Crystal record: C5H5N3Te (P-1)

This crystal was derived from C5H5N3O (P-1) by replacing O by Te.

How was it computed?
The geometry is from HSE06+D3 (VASP, 520 eV cutoff) under symmetry constraints. Values from r2SCAN+D3(BJ) (our DFT code) follow a separate relaxation.

Computing times, on virtual CPUs of a shared AMD EPYC server
Method | k-points | One run
HSE06+D3 (VASP) | 4×3×2 | not given
r2SCAN+D3(BJ) (our DFT code) | 5×4×2 | 73 s on 1 CPU
r2SCAN+rVV10 (our DFT code) | 5×4×2 | 35 s on 1 CPU
MS1 (VASP) | 5×4×2 | not given
DD-r2SCANH (VASP) | 3×2×1 | not given
One run is the wall time to compute the 28-atom cell from scratch, at fixed geometry with those k-points, plus any analysis of its bands, orbitals and charges, which differs between methods. One run of DD-r2SCANH (VASP) leaves out the run for its permittivity. Semilocal runs correct the energies, forces and stresses of HSE06+D3 (VASP) for a coarse k-mesh, and a single run's time leaves them out.

An atom moved by 0.9 Å as the cell relaxed, so its bonds may not be those that it was built with. The cell's proportions changed by 65% as it relaxed. Spin-orbit coupling is left out of the properties listed below, though the crystal holds Te. The formation energy's elemental references include diamond-cubic C. HSE06+D3 (VASP): In tests on layered crystals, this functional mostly had a layer's own lattice within 1%, but put the layers 2 to 3% too far apart. The HSE06+D3 k-mesh is coarse, which can put its gap about 0.05 eV off.

What does the calculation predict?
Property | Method and value
Band gap (eV) | HSE06+D3 gives 2.00, r2SCAN+D3(BJ) gives 1.35
Formation energy (eV/atom) | r2SCAN+D3(BJ) gives 0.063
Volume per atom (Å³) | HSE06+D3 gives 12.55, r2SCAN+D3(BJ) gives 12.12
Harmonic-mean electron mass (m_e) | r2SCAN+D3(BJ) gives 1.323

In HSE06+D3 the gap is indirect. The hybrid DD-r2SCANH in the program VASP disagrees on the band gap, giving 2.89 eV. The machine-learned potential SevenNet-0+D3(BJ) has no result, as its cell changes shape by over a third as it relaxes.

What is known of its stability?
At 0 K, rVV10 in our DFT code finds almost no stiffness against one strain. In r2SCAN+D3(BJ) it is unstable against its elements.

Where are the atoms?
Triclinic, P-1 (No. 2), with a = 6.360 Å, b = 6.654 Å, c = 8.493 Å, α = 85.7°, β = 85.5°, γ = 79.3°
H 2i (0.656, 0.312, 0.182), 2i (0.817, 0.114, 0.081), 2i (0.219, 0.030, 0.502), 2i (0.501, 0.235, 0.559), 2i (0.242, 0.567, 0.256)
C 2i (0.078, 0.501, 0.732), 2i (0.973, 0.313, 0.177), 2i (0.180, 0.166, 0.570), 2i (0.334, 0.279, 0.601), 2i (0.075, 0.612, 0.299)
N 2i (0.025, 0.779, 0.380), 2i (0.805, 0.239, 0.146), 2i (0.283, 0.446, 0.680)
Te 2i (0.277, 0.180, 0.103)